Orthorhombic CdGa2O4 from first principles

This crystal was built from ZnGa2O4 (Imma; itself a constructed crystal) by replacing Zn by Cd.

Structure relaxed by HSE06 in a DFT program. Relaxed separately: r2SCAN and the machine-learned potential MACE-MPA-0.

Computing times, on virtual CPUs of a shared Intel Xeon server
Method | k-points | One run
HSE06 | 3×3×3 | 3.6 min on 1 CPU
r2SCAN | 6×6×6 | 3.3 min on 2 CPUs
r2SCAN+D4 | 6×6×6 | 3.2 min on 1 CPU
HISS | 3×3×3 | 4.3 min on 1 CPU
MACE-MPA-0 | n/a | 1.2 s on 1 CPU
One run is the wall time to compute the 14-atom cell from scratch, at fixed geometry with those k-points, plus any analysis of its bands, orbitals and charges, which differs between methods. Semilocal runs correct the energies, forces and stresses of HSE06 and HISS for a coarse k-mesh, and a single run's time leaves them out.

The HSE06 k-mesh is coarse, which can put its gap about 0.05 eV off.

data_CdGa2O4
_symmetry_space_group_name_H-M 'Imma'
_symmetry_Int_Tables_number 74
_cell_length_a 5.957
_cell_length_b 6.203
_cell_length_c 8.605
_cell_angle_alpha 90
_cell_angle_beta 90
_cell_angle_gamma 90
loop_
_atom_site_label
_atom_site_fract_x
_atom_site_fract_y
_atom_site_fract_z
O1 0 0.5133 0.2261
O2 0.2359 0.75 0.0113
Cd1 0.25 0.25 0.25
Ga1 0 0 0
Ga2 0 0.25 0.6406

At 0 K, HSE06 finds no imaginary vibration at the zone centre.

Property | Method and value
Band gap (eV) | HSE06 gives 2.46, r2SCAN gives 1.38
Formation energy (eV/atom) | HSE06 gives −1.598, r2SCAN gives −1.747, MACE-MPA-0 gives −1.679
Volume per atom (Å³) | HSE06 gives 11.36, r2SCAN gives 11.36, MACE-MPA-0 gives 11.85
Bulk modulus (GPa) | MACE-MPA-0 gives 160

In HSE06 the gap is direct. The hybrid HISS in a DFT program disagrees on the band gap, giving 3.64 eV. The tight-binding model GFN1-xTB disagrees on the bulk modulus, giving 90 GPa.

The measured formation enthalpy is −2.007 eV/atom at 298 K (quoted by Friedrich et al., 2018; on samples of about this composition whose sites are disordered; it is an enthalpy at finite temperature), while HSE06 gives −1.598 eV/atom. The measured band gap is 3.5 eV (Omata et al., 1993; on samples of about this composition whose sites are disordered), while HSE06 gives 2.46 eV.